Relaxed structures: TaAs

In TaAs, every Ta atom was replaced by Nb or W. Each began in the structure of TaAs, and the atoms and the lattice relaxed within its symmetry.

TaAs (I41md), relaxed in TPSS (VASP):
{"group": "I4_1md", "cell": {"a": 3.456, "c": 11.646}, "sites": [["As", "4a", 0, 0, 0.9178], ["Ta", "4a", 0, 0, 0.4996]]}

NbAs (I41md), relaxed in TPSS (VASP):
{"group": "I4_1md", "cell": {"a": 3.479, "c": 11.689}, "sites": [["As", "4a", 0, 0, 0.9181], ["Nb", "4a", 0, 0, 0.4993]]}

WAs (I41md), relaxed in TPSS (VASP):
{"group": "I4_1md", "cell": {"a": 3.36, "c": 11.458}, "sites": [["As", "4a", 0, 0, 0.9179], ["W", "4a", 0, 0, 0.4995]]}

WAs (I41md), held on the lattice of TaAs, relaxed in r2SCAN (VASP):
{"group": "I4_1md", "cell": {"a": 3.443, "c": 11.745}, "sites": [["As", "4a", 0, 0, 0.9179], ["W", "4a", 0, 0, 0.4995]]}

WAs (I41md), held on the lattice of TaAs, relaxed in TPSS (VASP):
{"group": "I4_1md", "cell": {"a": 3.454, "c": 11.667}, "sites": [["As", "4a", 0, 0, 0.9181], ["W", "4a", 0, 0, 0.4993]]}
